Computed properties of HfTi3Ga2 (P-3m1)

HfTi3Ga2 was derived from HfTi3Al2 (P-3m1) by replacing Al by Ga.

PBEsol: plane-wave DFT (our DFT code), gave the structure
HSE06: hybrid DFT (our DFT code), at the PBEsol geometry
MACE-MPA-0: machine-learned potential, relaxed for itself
r2SCAN: meta-GGA DFT (VASP), relaxed for itself

Computing times, on virtual CPUs of a shared AMD EPYC server
Method | k-points | One run
PBEsol (our DFT code) | 9×9×6 | 27 s on 1 CPU
r2SCAN (VASP) | 9×9×6 | not given
r2SCAN-L (VASP) | 9×9×6 | not given
HSE06 (our DFT code) | 9×9×6 | 52 s on 6 CPUs
MACE-MPA-0 | n/a | under 1 s on 1 CPU
One run is the wall time to compute the 6-atom cell from scratch, at fixed geometry with those k-points, plus any analysis of its bands, orbitals and charges, which differs between methods.

HSE06 tends to make a metal's bands too wide and its moments too large, so a GGA is often nearer to measurement. The density of states is a broadened average over interpolated bands, and can be 20% or more from the value at the Fermi level itself.

Property | PBEsol | HSE06 | MACE-MPA-0 | r2SCAN
Formation energy (eV/atom) | −0.433 | n/a | −0.402 | −0.443
Volume per atom (Å³) | 16.35 | n/a | 16.98 | 16.75
Bulk modulus (GPa) | 129 | n/a | 129 | n/a
Density of states at E_F (states/eV per atom) | 1.08 | 0.69 | n/a | 1.00
Shear modulus (GPa) | 69 | n/a | 74 | n/a
Debye temperature from elasticity (K) | 388 | n/a | 405 | n/a
Highest phonon at Γ (cm⁻¹) | 280 | n/a | 240 | n/a

It has no band gap in PBEsol, and the states at the Fermi level are mainly Ti d. It has none in HSE06 either.

At 0 K, PBEsol finds no imaginary vibration at the zone centre.

{"space_group": "P-3m1 (No. 164)", "abc_angstrom": [4.527, 4.527, 5.527], "angles": [90, 90, 120], "sites": [["Ga", "2d", 0.6667, 0.3333, 0.2504], ["Ti", "1b", 0, 0, 0.5], ["Ti", "2d", 0.3333, 0.6667, 0.2601], ["Hf", "1a", 0, 0, 0]]}